Relaxed structures: Co3NiSi8

One point defect at a time was put into Co3NiSi8: Si-on-Co antisite (site 1 of 2); B interstitial. The perfect cell has 24 atoms. Its lattice was held, and the atoms relaxed.

A neutral Si-on-Co antisite (site 1 of 2) in Co3NiSi8 (Cmmm), 24-atom cell, relaxed in PBE (VASP):
{"group": "C2/m", "cell": {"a": 13.155, "b": 7.593, "c": 7.585, "beta": 125.21}, "sites": [["Co", "2a", 0, 0, 0], ["Co", "2b", 0, 0.5, 0], ["Co", "2d", 0, 0.5, 0.5], ["Co", "4f", 0.25, 0.25, 0.5], ["Ni", "4e", 0.25, 0.25, 0], ["Si", "2c", 0, 0, 0.5], ["Si", "4i", 0.1206, 0.5, 0.8739], ["Si", "4i", 0.1241, 0.5, 0.3702], ["Si", "4i", 0.1296, 0, 0.8934], ["Si", "4i", 0.1326, 0, 0.3695], ["Si", "8j", 0.1222, 0.2536, 0.1261], ["Si", "8j", 0.1309, 0.2636, 0.6274]]}

A neutral B interstitial in Co3NiSi8 (Cmmm), 24-atom cell, relaxed in PBE (VASP):
25
Lattice="0 -7.5853 0 -7.5925 0 0 -3.7963 -3.7926 -5.374" pbc="T T T"
Si -7.581 -7.552 -4.061
Si -3.74 -7.566 -4.053
Si -9.473 -9.407 -4.038
Si -5.622 -9.402 -4.036
Si -9.461 -5.704 -4.043
Si -3.766 -3.718 -4.003
Si -7.684 -3.65 -3.855
Si -5.544 -5.824 -3.836
Co -7.505 -9.397 -2.694
Co -7.549 -5.637 -2.735
Co -3.709 -5.605 -2.68
Co -3.753 -9.43 -2.639
Si -3.887 -7.442 -1.519
Si -1.747 -2.031 -1.538
Si -7.562 -7.511 -1.371
Si -5.677 -5.615 -1.336
Si -1.826 -5.609 -1.338
Si -7.536 -3.773 -1.321
Si -3.785 -3.759 -1.313
Si -5.665 -1.911 -1.331
Ni -5.657 -7.546 0
B -1.621 -7.306 0
Co -5.684 -3.789 0
Co -1.868 -3.715 0
Ni -3.069 -1.221 0
